Hexagonal Ag5Si from first principles

Ag5Si was built from Cu5Si (P-62m) by replacing Cu by Ag.

How was it computed?
PBEsol: plane-wave DFT, gave the structure
PET-OMat-S: machine-learned potential, relaxed for itself

Computing times, on virtual CPUs of a shared AMD EPYC server
Method | k-points | One run
PBEsol | 9×9×9 | 35 s on 1 CPU
r2SCAN | 9×9×9 | 54 s on 1 CPU
HSE06 | 7×7×7 | 62 s on 4 CPUs
HISS+SOC | 7×7×7 | 2 min on 16 CPUs
PET-OMat-S | n/a | under 1 s on 1 CPU
One run is the wall time to compute the 6-atom cell from scratch, at fixed geometry with those k-points, plus any analysis of its bands, orbitals and charges, which differs between methods.

PBEsol: This metal's shear constants change too much with the k-mesh or smearing to give. The plasma energy is the unscreened one, from the bands' slopes on the Fermi surface, which was sampled on a fine grid of its own, and not on the k-mesh. It is not the plasmon's energy, which is shifted by transitions between bands. Among metals that have been measured, Drude fits to optical data mostly come within 10% of such values for simple and noble metals. They are up to about 40% lower for transition metals and their compounds, and lower still for strongly correlated ones. The mean over directions is a root mean square. The resistivity is only the part that phonons cause in a perfect, ordered crystal, by the Boltzmann equation with harmonic phonons and no thermal expansion. In tests, half of 74 compounds measured 1.1 to 2 times r2SCAN's value, or 1.2 to 2.1 times PBEsol's, in part from their defects. A quarter measured more, carbides often several times as much, and a few about a third less than was computed. The mean over directions is the inverse of the mean conductivity, and is near a polycrystal's value.

What does the calculation predict?
Property | Method and value
Formation energy (eV/atom) | PBEsol gives 0.074, PET-OMat-S gives 0.106
Volume per atom (Å³) | PBEsol gives 16.24, PET-OMat-S gives 17.21
Resistivity from phonons at 300 K (mean over directions), in μΩ cm | PBEsol gives 14.0
Drude plasma energy (mean over directions), in eV | PBEsol gives 6.84

It has no band gap in PBEsol. It has none in HSE06 or HISS+SOC either.

What is known of its stability?
At 0 K, PBEsol finds no imaginary vibration in a supercell of 288 atoms, though r2SCAN in a DFT program finds an imaginary vibration in a supercell of 72 atoms, which may only come from too few k-points. In PBEsol it is unstable against its elements.

Where are the atoms?
The crystal is hexagonal (P-62m). Its primitive cell in extended XYZ format, in Å:
6
Lattice="4.9343 0 0 -2.4671 4.2732 0 0 0 4.6214" pbc="T T T"
Si 0 0 0
Ag 0 2.849 0
Ag 2.467 1.424 0
Ag 1.605 0 2.311
Ag 1.665 2.884 2.311
Ag -0.802 1.39 2.311